Relaxed structures: PbS

Films of PbS with (001) faces were cut to different thicknesses. Each has the bulk's composition, and bare surfaces. The in-plane lattice was held at the bulk's, and all atoms relaxed.

PbS (Fm-3m), relaxed in PBEsol (CP2K):
{"group": "Fm-3m", "cell": {"a": 5.991}, "sites": [["Pb", "4a", 0, 0, 0], ["S", "4b", 0, 0, 0.5]]}

The (001) surface of PbS (Fm-3m), 9.0 Å film, relaxed in PBEsol (CP2K):
6
Lattice="4.2362 0 0 0 4.2362 0 0 0 19.0075" pbc="T T F"
S 3.177 0 6.59
Pb 1.059 2.118 6.605
Pb 3.177 0 9.504
S 1.059 2.118 9.504
S 3.177 0 12.417
Pb 1.059 2.118 12.402

The (001) surface of PbS (Fm-3m), 12.0 Å film, relaxed in r2SCAN (VASP):
8
Lattice="4.2125 0 0 0 4.2125 0 0 0 22.0112" pbc="T T F"
Pb 1.053 2.106 6.55
S 3.159 0 6.663
S 1.053 2.106 9.266
Pb 3.159 0 9.389
Pb 1.053 2.106 12.622
S 3.159 0 12.745
S 1.053 2.106 15.348
Pb 3.159 0 15.461

The (001) surface of PbS (Fm-3m), 12.0 Å film, relaxed in PBEsol (CP2K):
8
Lattice="4.2362 0 0 0 4.2362 0 0 0 22.0112" pbc="T T F"
S 3.177 0 6.642
Pb 1.059 2.118 6.565
S 1.059 2.118 9.342
Pb 3.177 0 9.432
Pb 1.059 2.118 12.579
S 3.177 0 12.67
Pb 3.177 0 15.446
S 1.059 2.118 15.369

The (001) surface of PbS (Fm-3m), 15.0 Å film, relaxed in r2SCAN (VASP):
10
Lattice="4.2125 0 0 0 4.2125 0 0 0 25.015" pbc="T T F"
Pb 1.053 2.106 6.645
S 3.159 0 6.662
S 1.053 2.106 9.443
Pb 3.159 0 9.466
S 3.159 0 12.507
Pb 1.053 2.106 12.507
Pb 3.159 0 15.549
S 1.053 2.106 15.572
S 3.159 0 18.353
Pb 1.053 2.106 18.37

The (001) surface of PbS (Fm-3m), 15.0 Å film, relaxed in PBEsol (CP2K):
10
Lattice="4.2362 0 0 0 4.2362 0 0 0 25.015" pbc="T T F"
S 3.177 0 6.621
Pb 1.059 2.118 6.606
S 1.059 2.118 9.445
Pb 3.177 0 9.468
S 3.177 0 12.507
Pb 1.059 2.118 12.507
Pb 3.177 0 15.547
S 1.059 2.118 15.57
S 3.177 0 18.394
Pb 1.059 2.118 18.409

The (001) surface of PbS (Fm-3m), 18.0 Å film, relaxed in r2SCAN (VASP):
12
Lattice="4.2125 0 0 0 4.2125 0 0 0 28.0187" pbc="T T F"
Pb 1.053 2.106 6.572
S 3.159 0 6.651
S 1.053 2.106 9.31
Pb 3.159 0 9.4
S 3.159 0 12.647
Pb 1.053 2.106 12.566
S 1.053 2.106 15.372
Pb 3.159 0 15.453
Pb 1.053 2.106 18.619
S 3.159 0 18.708
Pb 3.159 0 21.447
S 1.053 2.106 21.367

The (001) surface of PbS (Fm-3m), 18.0 Å film, relaxed in PBEsol (CP2K):
12
Lattice="4.2362 0 0 0 4.2362 0 0 0 28.0187" pbc="T T F"
S 3.177 0 6.63
Pb 1.059 2.118 6.582
Pb 3.177 0 9.444
S 1.059 2.118 9.382
Pb 1.059 2.118 12.54
S 3.177 0 12.596
S 1.059 2.118 15.423
Pb 3.177 0 15.479
S 3.177 0 18.636
Pb 1.059 2.118 18.575
Pb 3.177 0 21.437
S 1.059 2.118 21.389
